Relaxed structures: TiWSSe3

In TiWSSe3, every Ti atom was replaced by Zr, Sn or Hf. Each began in the structure of TiWSSe3, and the atoms and the lattice relaxed within its symmetry.

TiWSSe3 (P3m1), relaxed in r2SCAN+rVV10 (our DFT code):
{"group": "P3m1", "cell": {"a": 3.352, "c": 12.765}, "sites": [["S", "1b", "1/3", "2/3", 0.8723], ["Se", "1b", "1/3", "2/3", 0.628], ["Se", "1c", "2/3", "1/3", 0.1178], ["Se", "1c", "2/3", "1/3", 0.3756], ["Ti", "1c", "2/3", "1/3", 0.7597], ["W", "1b", "1/3", "2/3", 0.2466]]}

TiWSSe3 (P3m1), relaxed in rev-vdW-DF2 (CP2K):
{"group": "P3m1", "cell": {"a": 3.354, "c": 12.744}, "sites": [["S", "1b", "1/3", "2/3", 0.8737], ["Se", "1b", "1/3", "2/3", 0.6265], ["Se", "1c", "2/3", "1/3", 0.1154], ["Se", "1c", "2/3", "1/3", 0.3774], ["Ti", "1c", "2/3", "1/3", 0.7605], ["W", "1b", "1/3", "2/3", 0.2464]]}

ZrWSSe3 (P3m1), relaxed in r2SCAN+rVV10 (our DFT code):
{"group": "P3m1", "cell": {"a": 3.461, "c": 12.863}, "sites": [["S", "1b", "1/3", "2/3", 0.8796], ["Se", "1b", "1/3", "2/3", 0.6207], ["Se", "1c", "2/3", "1/3", 0.122], ["Se", "1c", "2/3", "1/3", 0.3722], ["W", "1b", "1/3", "2/3", 0.2471], ["Zr", "1c", "2/3", "1/3", 0.7585]]}

ZrWSSe3 (P3m1), relaxed in rVV10 (our DFT code):
{"group": "P3m1", "cell": {"a": 3.508, "c": 12.848}, "sites": [["S", "1b", "1/3", "2/3", 0.8812], ["Se", "1b", "1/3", "2/3", 0.6191], ["Se", "1c", "2/3", "1/3", 0.1191], ["Se", "1c", "2/3", "1/3", 0.3745], ["W", "1b", "1/3", "2/3", 0.2467], ["Zr", "1c", "2/3", "1/3", 0.7594]]}

ZrWSSe3 (P3m1), relaxed in rev-vdW-DF2 (CP2K):
{"group": "P3m1", "cell": {"a": 3.464, "c": 12.842}, "sites": [["S", "1b", "1/3", "2/3", 0.8816], ["Se", "1b", "1/3", "2/3", 0.6192], ["Se", "1c", "2/3", "1/3", 0.1195], ["Se", "1c", "2/3", "1/3", 0.3736], ["W", "1b", "1/3", "2/3", 0.2466], ["Zr", "1c", "2/3", "1/3", 0.7595]]}

SnWSSe3 (P3m1), relaxed in r2SCAN+rVV10 (our DFT code):
{"group": "P3m1", "cell": {"a": 3.486, "c": 12.725}, "sites": [["S", "1b", "1/3", "2/3", 0.8828], ["Se", "1b", "1/3", "2/3", 0.619], ["Se", "1c", "2/3", "1/3", 0.1212], ["Se", "1c", "2/3", "1/3", 0.3732], ["Sn", "1c", "2/3", "1/3", 0.7567], ["W", "1b", "1/3", "2/3", 0.2472]]}

SnWSSe3 (P3m1), relaxed in rVV10 (our DFT code):
{"group": "P3m1", "cell": {"a": 3.546, "c": 12.728}, "sites": [["S", "1b", "1/3", "2/3", 0.8869], ["Se", "1b", "1/3", "2/3", 0.6149], ["Se", "1c", "2/3", "1/3", 0.1184], ["Se", "1c", "2/3", "1/3", 0.3746], ["Sn", "1c", "2/3", "1/3", 0.7586], ["W", "1b", "1/3", "2/3", 0.2466]]}

SnWSSe3 (P3m1), relaxed in rev-vdW-DF2 (CP2K):
{"group": "P3m1", "cell": {"a": 3.509, "c": 12.754}, "sites": [["S", "1b", "1/3", "2/3", 0.8885], ["Se", "1b", "1/3", "2/3", 0.6143], ["Se", "1c", "2/3", "1/3", 0.1189], ["Se", "1c", "2/3", "1/3", 0.3727], ["Sn", "1c", "2/3", "1/3", 0.7597], ["W", "1b", "1/3", "2/3", 0.2458]]}

HfWSSe3 (P3m1), relaxed in r2SCAN+rVV10 (our DFT code):
{"group": "P3m1", "cell": {"a": 3.445, "c": 12.865}, "sites": [["Hf", "1c", "2/3", "1/3", 0.7583], ["S", "1b", "1/3", "2/3", 0.8781], ["Se", "1b", "1/3", "2/3", 0.6223], ["Se", "1c", "2/3", "1/3", 0.1216], ["Se", "1c", "2/3", "1/3", 0.3726], ["W", "1b", "1/3", "2/3", 0.2471]]}

HfWSSe3 (P3m1), relaxed in rVV10 (our DFT code):
{"group": "P3m1", "cell": {"a": 3.494, "c": 12.851}, "sites": [["Hf", "1c", "2/3", "1/3", 0.7592], ["S", "1b", "1/3", "2/3", 0.8802], ["Se", "1b", "1/3", "2/3", 0.6206], ["Se", "1c", "2/3", "1/3", 0.1187], ["Se", "1c", "2/3", "1/3", 0.3747], ["W", "1b", "1/3", "2/3", 0.2466]]}

HfWSSe3 (P3m1), relaxed in rev-vdW-DF2 (CP2K):
{"group": "P3m1", "cell": {"a": 3.447, "c": 12.845}, "sites": [["Hf", "1c", "2/3", "1/3", 0.7591], ["S", "1b", "1/3", "2/3", 0.8796], ["Se", "1b", "1/3", "2/3", 0.6212], ["Se", "1c", "2/3", "1/3", 0.1192], ["Se", "1c", "2/3", "1/3", 0.3742], ["W", "1b", "1/3", "2/3", 0.2467]]}

SnWSSe3 (P3m1), held on the lattice of TiWSSe3, relaxed in r2SCAN+rVV10 (our DFT code):
{"group": "P3m1", "cell": {"a": 3.352, "c": 12.766}, "sites": [["S", "1b", "1/3", "2/3", 0.8857], ["Se", "1b", "1/3", "2/3", 0.6157], ["Se", "1c", "2/3", "1/3", 0.1179], ["Se", "1c", "2/3", "1/3", 0.3755], ["Sn", "1c", "2/3", "1/3", 0.7585], ["W", "1b", "1/3", "2/3", 0.2467]]}

SnWSSe3 (P3m1), held on the lattice of TiWSSe3, relaxed in rVV10 (our DFT code):
{"group": "P3m1", "cell": {"a": 3.398, "c": 12.77}, "sites": [["S", "1b", "1/3", "2/3", 0.8914], ["Se", "1b", "1/3", "2/3", 0.609], ["Se", "1c", "2/3", "1/3", 0.1149], ["Se", "1c", "2/3", "1/3", 0.3769], ["Sn", "1c", "2/3", "1/3", 0.7618], ["W", "1b", "1/3", "2/3", 0.246]]}

SnWSSe3 (P3m1), held on the lattice of TiWSSe3, relaxed in rev-vdW-DF2 (CP2K):
{"group": "P3m1", "cell": {"a": 3.354, "c": 12.744}, "sites": [["S", "1b", "1/3", "2/3", 0.8953], ["Se", "1b", "1/3", "2/3", 0.6053], ["Se", "1c", "2/3", "1/3", 0.1145], ["Se", "1c", "2/3", "1/3", 0.3754], ["Sn", "1c", "2/3", "1/3", 0.7645], ["W", "1b", "1/3", "2/3", 0.2451]]}
